Tetragonal Ta4BN from first principles

Ta4BN was modelled from Ta4CN (I-4m2; itself made from Mo2N by substitution) by replacing C by B.

How was it computed?
Structure relaxed by r2SCAN in our DFT code. Relaxed separately: PBEsol (our DFT code).

Computing times, on virtual CPUs of a shared AMD EPYC server
Method | k-points | One run
r2SCAN (our DFT code) | 12×12×12 | 92 s on 1 CPU
PBEsol (our DFT code) | 12×12×12 | 56 s on 1 CPU
r2SCAN+rVV10 (VASP) | 12×12×12 | not given
HSE06 (our DFT code) | 10×10×10 | 51 s on 8 CPUs
One run is the wall time to compute the 6-atom cell from scratch, at fixed geometry with those k-points, plus any analysis of its bands, orbitals and charges, which differs between methods.

The plasma energy is the unscreened one, from the bands' slopes on the Fermi surface, which was sampled on a fine grid of its own, and not on the k-mesh. It is not the plasmon's energy, which is shifted by transitions between bands. Among metals that have been measured, Drude fits to optical data mostly come within 10% of such values for simple and noble metals. They are up to about 40% lower for transition metals and their compounds, and lower still for strongly correlated ones. The mean over directions is a root mean square. Spin-orbit coupling can matter with Ta: in tests on metals with 5d elements, it lowered the plasma energy by 5% typically and 17% at most. The resistivity is only the part that phonons cause in a perfect, ordered crystal, by the Boltzmann equation with harmonic phonons and no thermal expansion. In tests, half of 74 compounds measured 1.1 to 2 times r2SCAN's value, or 1.2 to 2.1 times PBEsol's, in part from their defects. A quarter measured more, carbides often several times as much, and a few about a third less than was computed. Spin-orbit coupling is left out, and can matter with Ta: in tests with Ta, W, Re, Ir and Pt, leaving it out put the resistivity 4 to 36% low. With a mean free path under about 3 nm a real metal's resistivity begins to saturate. That is left out, and may be why PBEsol puts titanium's and vanadium's about 25% high. Vanadium's is 60% high in r2SCAN, which makes its coupling too strong. The mean over directions is the inverse of the mean conductivity, and is near a polycrystal's value.

Where are the atoms?
Tetragonal, I-4m2 (No. 119), with a = 4.439 Å, c = 8.594 Å
B 2d (1/2, 0, 1/4)
N 2b (0, 0, 1/2)
Ta 4f (0, 1/2, 0.002), 4e (0, 0, 0.257)

What is known of its stability?
At 0 K, r2SCAN finds no imaginary vibration in a supercell of 384 atoms.

What does the calculation predict?
Method | Formation energy (eV/atom) | Volume per atom (Å³) | Resistivity from phonons at 300 K (mean over directions), in μΩ cm | Drude plasma energy (mean over directions), in eV
r2SCAN | −0.583 | 14.11 | 115.0 | 3.36
PBEsol | −0.582 | 13.91 | 98.9 | 3.36

It has no band gap in r2SCAN, and the states at the Fermi level are mainly Ta d. It has none in HSE06 either.